Relaxed structures: TiNbO4

Biaxial strain was applied to TiNbO4 in the (100) plane. Positive strain is tensile. Indices refer to the conventional cell of the ordered crystal (Cmmm). On the tetragonal axes of the simpler crystal in which Ti and Nb aren't told apart, (100) is of the type {110}. The atoms and the rest of the lattice relaxed, so that the only stress is the imposed one.

TiNbO4 (Cmmm), -1% biaxial strain in the (100) plane, relaxed in PBEsol (Quantum ESPRESSO):
{"group": "Cmmm", "cell": {"a": 6.647, "b": 6.693, "c": 2.924}, "sites": [["Nb", "2d", 0, 0, 0.5], ["O", "4h", 0.1977, 0.5, 0.5], ["O", "4i", 0, 0.2077, 0], ["Ti", "2b", 0, 0.5, 0]]}

TiNbO4 (Cmmm), -2% biaxial strain in the (100) plane, relaxed in PBEsol (Quantum ESPRESSO):
{"group": "Cmmm", "cell": {"a": 6.625, "b": 6.671, "c": 2.895}, "sites": [["Nb", "2d", 0, 0, 0.5], ["O", "4g", 0.2091, 0, 0], ["O", "4j", 0, 0.3011, 0.5], ["Ti", "2b", 0, 0.5, 0]]}

TiNbO4 (Cmmm), -3% biaxial strain in the (100) plane, relaxed in PBEsol (Quantum ESPRESSO):
{"group": "Cmmm", "cell": {"a": 6.557, "b": 6.697, "c": 2.865}, "sites": [["Nb", "2d", 0, 0, 0.5], ["O", "4g", 0.2103, 0, 0], ["O", "4j", 0, 0.2998, 0.5], ["Ti", "2b", 0, 0.5, 0]]}

TiNbO4 (Cmmm), -3% biaxial strain in the (100) plane, other dimensions held, relaxed in PBEsol (Quantum ESPRESSO):
{"group": "Cmmm", "cell": {"a": 6.557, "b": 6.623, "c": 2.865}, "sites": [["Nb", "2d", 0, 0, 0.5], ["O", "4g", 0.2105, 0, 0], ["O", "4j", 0, 0.3004, 0.5], ["Ti", "2b", 0, 0.5, 0]]}
